Relaxed structures: FeCo7

Films of FeCo7 with (11-20) faces were cut to different thicknesses. Each has the bulk's composition, and bare surfaces. The in-plane lattice was held at the bulk's, and all atoms relaxed.

FeCo7 (P-6m2), spin-polarized, relaxed in r2SCAN:
{"group": "P-6m2", "cell": {"a": 2.471, "c": 16.356}, "sites": [["Co", "1b", 0, 0, 0.5], ["Co", "2g", 0, 0, 0.2524], ["Co", "2h", "1/3", "2/3", 0.1312], ["Co", "2h", "1/3", "2/3", 0.3777], ["Fe", "1a", 0, 0, 0]]}

FeCo7 (P-6m2), spin-polarized, relaxed in PBEsol:
{"group": "P-6m2", "cell": {"a": 2.455, "c": 16.022}, "sites": [["Co", "1b", 0, 0, 0.5], ["Co", "2g", 0, 0, 0.2521], ["Co", "2h", "1/3", "2/3", 0.1286], ["Co", "2h", "1/3", "2/3", 0.3763], ["Fe", "1a", 0, 0, 0]]}

The (11-20) surface of FeCo7 (P-6m2), 3.7 Å film, spin-polarized, relaxed in r2SCAN:
24
Lattice="16.3593 0 0 0 4.2803 0 0 0 15.4548" pbc="T T F"
Fe 13.292 0.877 6.472
Co 5.112 0.628 6.581
Co 1.043 0.731 6.569
Co 9.182 0.731 6.569
Co 3.061 3.499 6.584
Co 7.164 3.499 6.584
Co 11.219 3.584 6.575
Co 15.365 3.584 6.575
Co 3.089 1.315 7.727
Co 7.136 1.315 7.727
Co 11.266 1.375 7.727
Co 15.318 1.375 7.727
Co 5.112 2.826 7.727
Co 1.025 2.893 7.727
Co 9.199 2.893 7.727
Fe 13.292 3.103 7.727
Co 5.112 0.628 8.874
Co 1.043 0.731 8.886
Co 9.182 0.731 8.886
Co 3.061 3.499 8.87
Co 7.164 3.499 8.87
Co 11.219 3.584 8.879
Co 15.365 3.584 8.879
Fe 13.292 0.877 8.983

The (11-20) surface of FeCo7 (P-6m2), 3.7 Å film, spin-polarized, relaxed in PBEsol:
24
Lattice="16.0221 0 0 0 4.2515 0 0 0 15.4548" pbc="T T F"
Fe 13.018 0.78 6.504
Co 1.005 0.636 6.575
Co 5.007 0.634 6.574
Co 9.009 0.636 6.575
Co 3.008 3.593 6.581
Co 7.006 3.593 6.581
Co 11.001 3.568 6.574
Co 15.035 3.568 6.574
Co 3.013 1.435 7.727
Co 7.001 1.435 7.727
Co 10.983 1.384 7.727
Co 15.053 1.384 7.727
Co 1.007 2.793 7.727
Co 5.007 2.797 7.727
Co 9.007 2.793 7.727
Fe 13.018 2.978 7.727
Co 1.005 0.636 8.879
Co 5.007 0.634 8.88
Co 9.009 0.636 8.879
Co 3.008 3.593 8.874
Co 7.006 3.593 8.874
Co 11.001 3.568 8.88
Co 15.035 3.568 8.88
Fe 13.018 0.78 8.951

The (11-20) surface of FeCo7 (P-6m2), 4.9 Å film, spin-polarized, relaxed in r2SCAN:
32
Lattice="16.3593 0 0 0 4.2803 0 0 0 16.6822" pbc="T T F"
Fe 13.292 0.978 6.381
Co 11.219 3.481 6.548
Co 15.365 3.481 6.548
Co 1.018 0.645 6.613
Co 9.207 0.645 6.613
Co 5.112 0.69 6.608
Co 3.075 3.593 6.628
Co 7.149 3.593 6.628
Co 11.286 1.299 7.632
Co 15.298 1.299 7.632
Co 3.049 1.415 7.675
Co 7.176 1.415 7.675
Co 1.027 2.819 7.691
Co 9.197 2.819 7.691
Co 5.112 2.862 7.679
Fe 13.292 3.206 7.658
Co 1.027 0.679 8.991
Co 5.112 0.722 9.004
Co 9.197 0.679 8.991
Fe 13.292 1.066 9.025
Co 11.286 3.439 9.05
Co 15.298 3.439 9.05
Co 3.049 3.555 9.008
Co 7.176 3.555 9.008
Co 11.219 1.341 10.134
Co 15.365 1.341 10.134
Co 3.075 1.453 10.054
Co 7.149 1.453 10.054
Co 1.018 2.786 10.07
Co 5.112 2.83 10.074
Co 9.207 2.786 10.07
Fe 13.292 3.118 10.301

The (11-20) surface of FeCo7 (P-6m2), 4.9 Å film, spin-polarized, relaxed in PBEsol:
32
Lattice="16.0221 0 0 0 4.2515 0 0 0 16.6822" pbc="T T F"
Fe 13.018 0.798 6.483
Co 1 0.642 6.612
Co 5.007 0.628 6.623
Co 9.014 0.642 6.612
Co 3.004 3.591 6.624
Co 7.01 3.591 6.624
Co 11.001 3.551 6.589
Co 15.035 3.551 6.589
Co 3.001 1.432 7.678
Co 7.013 1.432 7.678
Co 11.005 1.386 7.662
Co 15.031 1.386 7.662
Co 0.999 2.802 7.683
Co 5.007 2.791 7.681
Co 9.015 2.802 7.683
Fe 13.018 2.986 7.681
Co 0.999 0.676 8.999
Co 5.007 0.665 9.001
Co 9.015 0.676 8.999
Fe 13.018 0.86 9.002
Co 11.005 3.512 9.02
Co 15.031 3.512 9.02
Co 3.001 3.558 9.004
Co 7.013 3.558 9.004
Co 11.001 1.425 10.093
Co 15.035 1.425 10.093
Co 3.004 1.465 10.058
Co 7.01 1.465 10.058
Co 1 2.768 10.071
Co 5.007 2.754 10.059
Co 9.014 2.768 10.071
Fe 13.018 2.924 10.199

The (11-20) surface of FeCo7 (P-6m2), 6.1 Å film, spin-polarized, relaxed in r2SCAN:
40
Lattice="16.3593 0 0 0 4.2803 0 0 0 17.9096" pbc="T T F"
Fe 13.292 0.988 6.325
Co 11.185 3.444 6.505
Co 15.399 3.444 6.505
Co 1.035 0.669 6.602
Co 5.112 0.721 6.605
Co 9.19 0.669 6.602
Co 3.088 3.584 6.605
Co 7.137 3.584 6.605
Co 11.289 1.263 7.603
Co 15.294 1.263 7.603
Fe 13.292 3.229 7.609
Co 3.053 1.425 7.692
Co 7.171 1.425 7.692
Co 1.05 2.824 7.689
Co 9.175 2.824 7.689
Co 5.112 2.87 7.681
Co 0.992 0.674 8.955
Co 5.112 0.715 8.955
Co 9.232 0.674 8.955
Fe 13.292 1.117 8.955
Co 11.249 3.393 8.955
Co 15.335 3.393 8.955
Co 3.051 3.593 8.955
Co 7.174 3.593 8.955
Co 3.053 1.425 10.218
Co 7.171 1.425 10.218
Co 1.05 2.824 10.22
Co 9.175 2.824 10.22
Co 5.112 2.87 10.229
Co 11.289 1.263 10.306
Co 15.294 1.263 10.306
Fe 13.292 3.229 10.3
Co 1.035 0.669 11.308
Co 5.112 0.721 11.304
Co 9.19 0.669 11.308
Co 3.088 3.584 11.305
Co 7.137 3.584 11.305
Co 11.185 3.444 11.405
Co 15.399 3.444 11.405
Fe 13.292 0.988 11.585

The (11-20) surface of FeCo7 (P-6m2), 6.1 Å film, spin-polarized, relaxed in PBEsol:
40
Lattice="16.0221 0 0 0 4.2515 0 0 0 17.9096" pbc="T T F"
Fe 13.018 0.777 6.479
Co 1.021 0.664 6.583
Co 5.007 0.663 6.588
Co 8.993 0.664 6.583
Co 3.016 3.566 6.586
Co 6.998 3.566 6.586
Co 10.992 3.553 6.572
Co 15.044 3.553 6.572
Co 3.01 1.416 7.691
Co 7.003 1.416 7.691
Co 10.978 1.386 7.668
Co 15.058 1.386 7.668
Co 1.014 2.817 7.692
Co 5.007 2.813 7.691
Co 9 2.817 7.692
Fe 13.018 2.964 7.662
Co 1.012 0.698 8.955
Co 5.007 0.701 8.955
Co 9.002 0.698 8.955
Fe 13.018 0.815 8.955
Co 3.005 3.527 8.955
Co 7.008 3.527 8.955
Co 10.982 3.513 8.955
Co 15.054 3.513 8.955
Co 3.01 1.416 10.219
Co 7.003 1.416 10.219
Co 10.978 1.386 10.242
Co 15.058 1.386 10.242
Co 1.014 2.817 10.218
Co 5.007 2.813 10.218
Co 9 2.817 10.218
Fe 13.018 2.964 10.247
Co 1.021 0.664 11.326
Co 5.007 0.663 11.321
Co 8.993 0.664 11.326
Co 3.016 3.566 11.323
Co 6.998 3.566 11.323
Co 10.992 3.553 11.338
Co 15.044 3.553 11.338
Fe 13.018 0.777 11.431
